Relaxed structures: Zn4S3Se

In Zn4S3Se, one Se atom in 6 was replaced by P, As or Sb. All runs used one cell of 48 atoms, in which the atoms and the lattice relaxed.

P substituting for Se in Zn4S3Se (P63mc), 1 in 6, relaxed in r2SCAN:
{"group": "P31m", "cell": {"a": 6.653, "c": 25.306}, "sites": [["P", "1a", 0, 0, 0.6581], ["S", "1a", 0, 0, 0.0286], ["S", "1a", 0, 0, 0.284], ["S", "2b", "1/3", "2/3", 0.0286], ["S", "2b", "1/3", "2/3", 0.2841], ["S", "3c", 0, 0.3323, 0.7838], ["S", "3c", 0, 0.334, 0.5289], ["S", "3c", 0, 0.6666, 0.9062], ["S", "3c", 0, 0.6667, 0.4064], ["Se", "2b", "1/3", "2/3", 0.6565], ["Se", "3c", 0, 0.3333, 0.1571], ["Zn", "1a", 0, 0, 0.1203], ["Zn", "1a", 0, 0, 0.3763], ["Zn", "1a", 0, 0, 0.7496], ["Zn", "2b", "1/3", "2/3", 0.1203], ["Zn", "2b", "1/3", "2/3", 0.3764], ["Zn", "2b", "1/3", "2/3", 0.7546], ["Zn", "3c", 0, 0.3154, 0.6209], ["Zn", "3c", 0, 0.333, 0.8759], ["Zn", "3c", 0, 0.3334, 0.254], ["Zn", "3c", 0, "2/3", 0.9983], ["Zn", "3c", 0, 0.6676, 0.4988]]}

P substituting for Se in Zn4S3Se (P63mc), 1 in 6, relaxed in PBEsol:
{"group": "P31m", "cell": {"a": 6.611, "c": 25.162}, "sites": [["P", "1a", 0, 0, 0.3417], ["S", "1a", 0, 0, 0.7159], ["S", "1a", 0, 0, 0.9715], ["S", "2b", "1/3", "2/3", 0.7159], ["S", "2b", "1/3", "2/3", 0.9715], ["S", "3c", 0, 0.3321, 0.2162], ["S", "3c", 0, 0.3341, 0.4712], ["S", "3c", 0, 0.6666, 0.0938], ["S", "3c", 0, 0.6667, 0.5936], ["Se", "2b", "1/3", "2/3", 0.3435], ["Se", "3c", 0, 0.3333, 0.8428], ["Zn", "1a", 0, 0, 0.2501], ["Zn", "1a", 0, 0, 0.6236], ["Zn", "1a", 0, 0, 0.8799], ["Zn", "2b", "1/3", "2/3", 0.2455], ["Zn", "2b", "1/3", "2/3", 0.6235], ["Zn", "2b", "1/3", "2/3", 0.8799], ["Zn", "3c", 0, 0.3154, 0.3792], ["Zn", "3c", 0, 0.3332, 0.1242], ["Zn", "3c", 0, 0.3334, 0.7458], ["Zn", "3c", 0, 0.6667, 0.0018], ["Zn", "3c", 0, 0.6676, 0.5012]]}

As substituting for Se in Zn4S3Se (P63mc), 1 in 6, relaxed in r2SCAN:
{"group": "P31m", "cell": {"a": 6.662, "c": 25.36}, "sites": [["As", "1a", 0, 0, 0.3412], ["S", "1a", 0, 0, 0.7165], ["S", "1a", 0, 0, 0.9709], ["S", "2b", "1/3", "2/3", 0.7163], ["S", "2b", "1/3", "2/3", 0.9711], ["S", "3c", 0, 0.3328, 0.093], ["S", "3c", 0, 0.3331, 0.5944], ["S", "3c", 0, 0.6652, 0.4723], ["S", "3c", 0, 0.666, 0.2151], ["Se", "2b", "1/3", "2/3", 0.3432], ["Se", "3c", 0, 0.6666, 0.843], ["Zn", "1a", 0, 0, 0.2468], ["Zn", "1a", 0, 0, 0.6245], ["Zn", "1a", 0, 0, 0.8794], ["Zn", "2b", "1/3", "2/3", 0.2447], ["Zn", "2b", "1/3", "2/3", 0.6243], ["Zn", "2b", "1/3", "2/3", 0.8795], ["Zn", "3c", 0, 0.3321, 0.5023], ["Zn", "3c", 0, 0.3332, 0.001], ["Zn", "3c", 0, 0.666, 0.123], ["Zn", "3c", 0, 0.6665, 0.7464], ["Zn", "3c", 0, 0.6754, 0.3807]]}

As substituting for Se in Zn4S3Se (P63mc), 1 in 6, relaxed in PBEsol:
{"group": "P31m", "cell": {"a": 6.62, "c": 25.217}, "sites": [["As", "1a", 0, 0, 0.3409], ["S", "1a", 0, 0, 0.7165], ["S", "1a", 0, 0, 0.971], ["S", "2b", "1/3", "2/3", 0.7163], ["S", "2b", "1/3", "2/3", 0.9711], ["S", "3c", 0, 0.334, 0.215], ["S", "3c", 0, 0.3348, 0.4724], ["S", "3c", 0, 0.6669, 0.5944], ["S", "3c", 0, 0.6673, 0.093], ["Se", "2b", "1/3", "2/3", 0.3431], ["Se", "3c", 0, 0.3335, 0.8429], ["Zn", "1a", 0, 0, 0.2464], ["Zn", "1a", 0, 0, 0.6245], ["Zn", "1a", 0, 0, 0.8795], ["Zn", "2b", "1/3", "2/3", 0.2447], ["Zn", "2b", "1/3", "2/3", 0.6243], ["Zn", "2b", "1/3", "2/3", 0.8797], ["Zn", "3c", 0, 0.3247, 0.3809], ["Zn", "3c", 0, 0.3335, 0.7462], ["Zn", "3c", 0, 0.3341, 0.123], ["Zn", "3c", 0, 0.6669, 0.001], ["Zn", "3c", 0, 0.668, 0.5024]]}

Sb substituting for Se in Zn4S3Se (P63mc), 1 in 6, relaxed in r2SCAN:
{"group": "P31m", "cell": {"a": 6.684, "c": 25.47}, "sites": [["S", "1a", 0, 0, 0.03], ["S", "1a", 0, 0, 0.2825], ["S", "2b", "1/3", "2/3", 0.0296], ["S", "2b", "1/3", "2/3", 0.2829], ["S", "3c", 0, 0.3317, 0.9085], ["S", "3c", 0, 0.3325, 0.404], ["S", "3c", 0, 0.6628, 0.7872], ["S", "3c", 0, 0.6631, 0.5253], ["Sb", "1a", 0, 0, 0.6592], ["Se", "2b", "1/3", "2/3", 0.6571], ["Se", "3c", 0, 0.6664, 0.1569], ["Zn", "1a", 0, 0, 0.1212], ["Zn", "1a", 0, 0, 0.374], ["Zn", "1a", 0, 0, 0.7591], ["Zn", "2b", "1/3", "2/3", 0.1209], ["Zn", "2b", "1/3", "2/3", 0.3746], ["Zn", "2b", "1/3", "2/3", 0.7564], ["Zn", "3c", 0, 0.3311, 0.4957], ["Zn", "3c", 0, 0.3329, 0.0002], ["Zn", "3c", 0, 0.6576, 0.6164], ["Zn", "3c", 0, 0.6642, 0.8789], ["Zn", "3c", 0, 0.6663, 0.2532]]}

Sb substituting for Se in Zn4S3Se (P63mc), 1 in 6, relaxed in PBEsol:
{"group": "P31m", "cell": {"a": 6.64, "c": 25.329}, "sites": [["S", "1a", 0, 0, 0.03], ["S", "1a", 0, 0, 0.2825], ["S", "2b", "1/3", "2/3", 0.0295], ["S", "2b", "1/3", "2/3", 0.283], ["S", "3c", 0, 0.3369, 0.5252], ["S", "3c", 0, 0.3372, 0.7873], ["S", "3c", 0, 0.6675, 0.404], ["S", "3c", 0, 0.6685, 0.9085], ["Sb", "1a", 0, 0, 0.6596], ["Se", "2b", "1/3", "2/3", 0.6573], ["Se", "3c", 0, 0.3337, 0.157], ["Zn", "1a", 0, 0, 0.121], ["Zn", "1a", 0, 0, 0.374], ["Zn", "1a", 0, 0, 0.7597], ["Zn", "2b", "1/3", "2/3", 0.1207], ["Zn", "2b", "1/3", "2/3", 0.3747], ["Zn", "2b", "1/3", "2/3", 0.7564], ["Zn", "3c", 0, 0.3337, 0.2533], ["Zn", "3c", 0, 0.336, 0.8789], ["Zn", "3c", 0, 0.3424, 0.6162], ["Zn", "3c", 0, 0.6672, 0.0001], ["Zn", "3c", 0, 0.669, 0.4957]]}
